Relaxed structures: MnTe

Films of MnTe with (11-20) faces were cut to different thicknesses. Each has the bulk's composition, and bare surfaces. The in-plane lattice was held at the bulk's, and all atoms relaxed.

MnTe (P63/mmc), spin-polarized, not the ground state, relaxed in PBE (GPAW):
{"group": "P6_3/mmc", "cell": {"a": 4.214, "c": 5.845}, "sites": [["Mn", "2a", 0, 0, 0], ["Te", "2c", "1/3", "2/3", 0.25]]}

The (11-20) surface of MnTe (P63/mmc), 4.2 Å film, spin-polarized, not the ground state, relaxed in PBE (GPAW):
8
Lattice="5.8453 0 0 0 7.2988 0 0 0 15.1087" pbc="T T F"
Te 4.384 1.825 6.081
Te 1.461 5.474 6.081
Mn 0 0 7.554
Mn 2.923 0 7.554
Mn 0 3.649 7.554
Mn 2.923 3.649 7.554
Te 1.461 1.825 9.028
Te 4.384 5.474 9.028

The (11-20) surface of MnTe (P63/mmc), 6.3 Å film, spin-polarized, not the ground state, relaxed in PBE (GPAW):
12
Lattice="5.8453 0 0 0 7.2988 0 0 0 17.2175" pbc="T T F"
Te 4.384 1.425 6.356
Te 1.461 5.874 6.356
Mn 0 3.649 6.761
Mn 2.923 3.649 6.761
Mn 0 0 8.609
Mn 2.923 0 8.609
Te 1.461 2.341 8.609
Te 4.384 4.958 8.609
Mn 0 3.649 10.457
Mn 2.923 3.649 10.457
Te 4.384 1.425 10.861
Te 1.461 5.874 10.861

The (11-20) surface of MnTe (P63/mmc), 8.4 Å film, spin-polarized, not the ground state, relaxed in PBE (GPAW):
16
Lattice="5.8453 0 0 0 7.2988 0 0 0 19.3262" pbc="T T F"
Te 4.384 1.453 6.188
Te 1.461 5.846 6.188
Mn 0 3.649 6.916
Mn 2.923 3.649 6.916
Mn 0 0 8.18
Mn 2.923 0 8.18
Te 1.461 2.347 8.82
Te 4.384 4.951 8.82
Te 4.384 1.302 10.507
Te 1.461 5.997 10.507
Mn 0 3.649 11.147
Mn 2.923 3.649 11.147
Mn 0 0 12.41
Mn 2.923 0 12.41
Te 1.461 2.196 13.138
Te 4.384 5.102 13.138
